Crystal record: TaW3Nb2 (Cmm2)

This crystal was derived from TaW3Mo2 (Cmm2; itself made from W by substitution) by replacing Mo by Nb.

The DFT code relaxed the cell in r2SCAN, with the DFT code's soft PAW datasets, plane waves to 500 eV, Gaussian smearing of 0.1 eV. A copy was also relaxed with the hybrid HSE06.

Computing times, on virtual CPUs of a shared AMD EPYC server
Method | k-points | One run
r2SCAN | 13×13×3 | 85 s on 1 CPU
r2SCAN+SOC | 13×13×3 | 99 s on 2 CPUs
HSE06 | 11×11×3 | 76 s on 4 CPUs
HISS | 11×11×3 | 86 s on 4 CPUs
PBEsol+DMFT (w2dynamics) | 14×14×2 | not given
One run is the wall time to compute the 6-atom cell from scratch, at fixed geometry with those k-points, plus any analysis of its bands, orbitals and charges, which differs between methods. DMFT's k-points and times are for primitive cells, which can have fewer atoms, and one run covers its bands and all the iterations of its loop.

The plasma energy is the unscreened one, from the bands' slopes on the Fermi surface, which was sampled on a fine grid of its own, and not on the k-mesh. It is not the plasmon's energy, which is shifted by transitions between bands. Among metals that have been measured, Drude fits to optical data mostly come within 10% of such values for simple and noble metals. They are up to about 40% lower for transition metals and their compounds, and lower still for strongly correlated ones. The mean over directions is a root mean square. Spin-orbit coupling can matter with Ta and W: in tests on metals with 5d elements, it lowered the plasma energy by 5% typically and 17% at most. The resistivity is only the part that phonons cause in a perfect, ordered crystal, by the Boltzmann equation with harmonic phonons and no thermal expansion. In tests, half of 74 compounds measured 1.1 to 2 times r2SCAN's value, or 1.2 to 2.1 times PBEsol's, in part from their defects. A quarter measured more, carbides often several times as much, and a few about a third less than was computed. Spin-orbit coupling is left out, and can matter with Ta or W: in tests with Ta, W, Re, Ir and Pt, leaving it out put the resistivity 4 to 36% low. The mean over directions is the inverse of the mean conductivity, and is near a polycrystal's value. HSE06 tends to make a metal's bands too wide and its moments too large, so a GGA is often nearer to measurement.

data_TaW3Nb2
_symmetry_space_group_name_H-M 'Cmm2'
_symmetry_Int_Tables_number 35
_cell_length_a 3.211
_cell_length_b 4.562
_cell_length_c 13.812
_cell_angle_alpha 90
_cell_angle_beta 90
_cell_angle_gamma 90
loop_
_atom_site_label
_atom_site_fract_x
_atom_site_fract_y
_atom_site_fract_z
Nb1 0 0 0.9908
Nb2 0 0.5 0.1678
Ta1 0 0 0.3426
W1 0 0.5 0.8249
W2 0 0 0.6664
W3 0 0.5 0.5076

At 0 K, r2SCAN finds no imaginary vibration in a supercell of 300 atoms.

Property | r2SCAN | HSE06
Formation energy (eV/atom) | −0.028 | −0.028
Volume per atom (Å³) | 16.86 | 16.76
Resistivity from phonons at 300 K (mean over directions), in μΩ cm | 13.7 | n/a
Drude plasma energy (mean over directions), in eV | 6.50 | n/a

It has no band gap in r2SCAN, and the states at the Fermi level are mainly Nb d and W d. It has none in HSE06 or HISS either. PBEsol in a DFT program disagrees on the resistivity from phonons at 300 K (mean over directions), giving 10.0 μΩ cm. Dynamical mean-field theory (PBEsol+DMFT in w2dynamics; U = 3 eV and J = 0.48 eV on Nb d) describes the paramagnet at 600 K. Such results depend on U and J. The paramagnet is a Fermi liquid. It has a mass enhancement of 1.0 and no large unscreened d moment.